Relaxed structures: In3Ga5TeSe7

In In3Ga5TeSe7, one Ga atom in 15 (site 3 of 5) was replaced by Al or Hg. All runs used one cell of 48 atoms, in which the atoms and the lattice relaxed.

In3Ga5TeSe7 (P3m1), relaxed in r2SCAN+rVV10:
{"group": "P3m1", "cell": {"a": 3.883, "c": 33.133}, "sites": [["Ga", "1a", 0, 0, 0.0458], ["Ga", "1a", 0, 0, 0.4594], ["Ga", "1a", 0, 0, 0.533], ["Ga", "1b", "1/3", "2/3", 0.698], ["Ga", "1c", "2/3", "1/3", 0.2958], ["In", "1a", 0, 0, 0.9669], ["In", "1b", "1/3", "2/3", 0.7765], ["In", "1c", "2/3", "1/3", 0.2169], ["Se", "1a", 0, 0, 0.1764], ["Se", "1a", 0, 0, 0.3292], ["Se", "1a", 0, 0, 0.6644], ["Se", "1b", "1/3", "2/3", 0.4262], ["Se", "1b", "1/3", "2/3", 0.566], ["Se", "1c", "2/3", "1/3", 0.0792], ["Se", "1c", "2/3", "1/3", 0.9263], ["Te", "1a", 0, 0, 0.825]]}

Al substituting for Ga (site 3 of 5) in In3Ga5TeSe7 (P3m1), 1 in 15, relaxed in r2SCAN+D3(BJ):
{"group": "P31m", "cell": {"a": 6.727, "c": 33.182}, "sites": [["Al", "1a", 0, 0, 0.6949], ["Ga", "2b", "1/3", "2/3", 0.6994], ["Ga", "3c", 0, "1/3", 0.2956], ["Ga", "3c", 0, 0.6665, 0.5328], ["Ga", "3c", 0, 0.6667, 0.4594], ["Ga", "3c", 0, 0.6667, 0.0457], ["In", "1a", 0, 0, 0.7745], ["In", "2b", "1/3", "2/3", 0.7778], ["In", "3c", 0, 0.3333, 0.2168], ["In", "3c", 0, 0.6667, 0.967], ["Se", "1a", 0, 0, 0.4264], ["Se", "1a", 0, 0, 0.5657], ["Se", "2b", "1/3", "2/3", 0.4264], ["Se", "2b", "1/3", "2/3", 0.5658], ["Se", "3c", 0, 0.3333, 0.079], ["Se", "3c", 0, 0.3334, 0.9266], ["Se", "3c", 0, 0.6652, 0.6649], ["Se", "3c", 0, "2/3", 0.1765], ["Se", "3c", 0, "2/3", 0.3288], ["Te", "3c", 0, 0.6712, 0.8251]]}

Al substituting for Ga (site 3 of 5) in In3Ga5TeSe7 (P3m1), 1 in 15, relaxed in rVV10:
{"group": "P31m", "cell": {"a": 6.885, "c": 33.042}, "sites": [["Al", "1a", 0, 0, 0.6931], ["Ga", "2b", "1/3", "2/3", 0.6986], ["Ga", "3c", 0, "1/3", 0.2968], ["Ga", "3c", 0, 0.6663, 0.5334], ["Ga", "3c", 0, 0.6667, 0.4581], ["Ga", "3c", 0, 0.6667, 0.0468], ["In", "1a", 0, 0, 0.7743], ["In", "2b", "1/3", "2/3", 0.7791], ["In", "3c", 0, 0.3333, 0.2161], ["In", "3c", 0, 0.6668, 0.9662], ["Se", "1a", 0, 0, 0.4243], ["Se", "1a", 0, 0, 0.5672], ["Se", "2b", "1/3", "2/3", 0.4243], ["Se", "2b", "1/3", "2/3", 0.5673], ["Se", "3c", 0, 0.3334, 0.0809], ["Se", "3c", 0, 0.3335, 0.9248], ["Se", "3c", 0, 0.6666, 0.6632], ["Se", "3c", 0, "2/3", 0.175], ["Se", "3c", 0, "2/3", 0.3309], ["Te", "3c", 0, 0.6736, 0.8272]]}

Al substituting for Ga (site 3 of 5) in In3Ga5TeSe7 (P3m1), 1 in 15, relaxed in r2SCAN+rVV10:
{"group": "P31m", "cell": {"a": 6.725, "c": 33.158}, "sites": [["Al", "1a", 0, 0, 0.6946], ["Ga", "2b", "1/3", "2/3", 0.6992], ["Ga", "3c", 0, "1/3", 0.2957], ["Ga", "3c", 0, 0.6665, 0.5327], ["Ga", "3c", 0, 0.6667, 0.0459], ["Ga", "3c", 0, 0.6667, 0.4592], ["In", "1a", 0, 0, 0.7745], ["In", "2b", "1/3", "2/3", 0.7778], ["In", "3c", 0, "1/3", 0.2169], ["In", "3c", 0, 0.6667, 0.9671], ["Se", "1a", 0, 0, 0.4261], ["Se", "1a", 0, 0, 0.5658], ["Se", "2b", "1/3", "2/3", 0.4261], ["Se", "2b", "1/3", "2/3", 0.5658], ["Se", "3c", 0, 0.3333, 0.0793], ["Se", "3c", 0, 0.3334, 0.9265], ["Se", "3c", 0, 0.6648, 0.6646], ["Se", "3c", 0, "2/3", 0.1764], ["Se", "3c", 0, "2/3", 0.3291], ["Te", "3c", 0, 0.6712, 0.8252]]}

Hg substituting for Ga (site 3 of 5) in In3Ga5TeSe7 (P3m1), 1 in 15, spin-polarized, relaxed in r2SCAN+D3(BJ):
{"group": "P31m", "cell": {"a": 6.706, "c": 33.345}, "sites": [["Ga", "2b", "1/3", "2/3", 0.6917], ["Ga", "3c", 0, 0.3333, 0.2962], ["Ga", "3c", 0, 0.6666, 0.0473], ["Ga", "3c", 0, 0.6671, 0.4589], ["Ga", "3c", 0, 0.6673, 0.532], ["Hg", "1a", 0, 0, 0.7024], ["In", "1a", 0, 0, 0.7814], ["In", "2b", "1/3", "2/3", 0.771], ["In", "3c", 0, 0.3333, 0.2178], ["In", "3c", 0, 0.6665, 0.969], ["Se", "1a", 0, 0, 0.4256], ["Se", "1a", 0, 0, 0.565], ["Se", "2b", "1/3", "2/3", 0.4258], ["Se", "2b", "1/3", "2/3", 0.5645], ["Se", "3c", 0, 0.333, 0.9285], ["Se", "3c", 0, 0.3333, 0.0805], ["Se", "3c", 0, 0.6504, 0.6611], ["Se", "3c", 0, 0.6666, 0.3293], ["Se", "3c", 0, 0.6667, 0.1774], ["Te", "3c", 0, 0.6475, 0.8269]]}

Hg substituting for Ga (site 3 of 5) in In3Ga5TeSe7 (P3m1), 1 in 15, spin-polarized, relaxed in rVV10:
{"group": "P31m", "cell": {"a": 6.874, "c": 33.165}, "sites": [["Ga", "2b", "1/3", "2/3", 0.6912], ["Ga", "3c", 0, 0.3333, 0.2972], ["Ga", "3c", 0, 0.6665, 0.048], ["Ga", "3c", 0, 0.6672, 0.4577], ["Ga", "3c", 0, 0.6675, 0.5327], ["Hg", "1a", 0, 0, 0.7018], ["In", "1a", 0, 0, 0.7833], ["In", "2b", "1/3", "2/3", 0.7724], ["In", "3c", 0, 0.3333, 0.2169], ["In", "3c", 0, 0.6666, 0.9678], ["Se", "1a", 0, 0, 0.4234], ["Se", "1a", 0, 0, 0.5666], ["Se", "2b", "1/3", "2/3", 0.4237], ["Se", "2b", "1/3", "2/3", 0.566], ["Se", "3c", 0, 0.3328, 0.9265], ["Se", "3c", 0, 0.3332, 0.0822], ["Se", "3c", 0, 0.6493, 0.6596], ["Se", "3c", 0, 0.6666, 0.3312], ["Se", "3c", 0, 0.6667, 0.1757], ["Te", "3c", 0, 0.6475, 0.8291]]}

Hg substituting for Ga (site 3 of 5) in In3Ga5TeSe7 (P3m1), 1 in 15, spin-polarized, relaxed in r2SCAN+rVV10:
{"group": "P31m", "cell": {"a": 6.703, "c": 33.329}, "sites": [["Ga", "2b", "1/3", "2/3", 0.6916], ["Ga", "3c", 0, 0.3333, 0.2962], ["Ga", "3c", 0, 0.6665, 0.0475], ["Ga", "3c", 0, 0.6671, 0.4587], ["Ga", "3c", 0, 0.6673, 0.5318], ["Hg", "1a", 0, 0, 0.7025], ["In", "1a", 0, 0, 0.7816], ["In", "2b", "1/3", "2/3", 0.771], ["In", "3c", 0, 0.3333, 0.2178], ["In", "3c", 0, 0.6665, 0.9691], ["Se", "1a", 0, 0, 0.4252], ["Se", "1a", 0, 0, 0.565], ["Se", "2b", "1/3", "2/3", 0.4255], ["Se", "2b", "1/3", "2/3", 0.5645], ["Se", "3c", 0, 0.3329, 0.9285], ["Se", "3c", 0, 0.3333, 0.0808], ["Se", "3c", 0, 0.651, 0.6609], ["Se", "3c", 0, 0.6667, 0.3295], ["Se", "3c", 0, 0.6667, 0.1773], ["Te", "3c", 0, 0.6472, 0.8271]]}
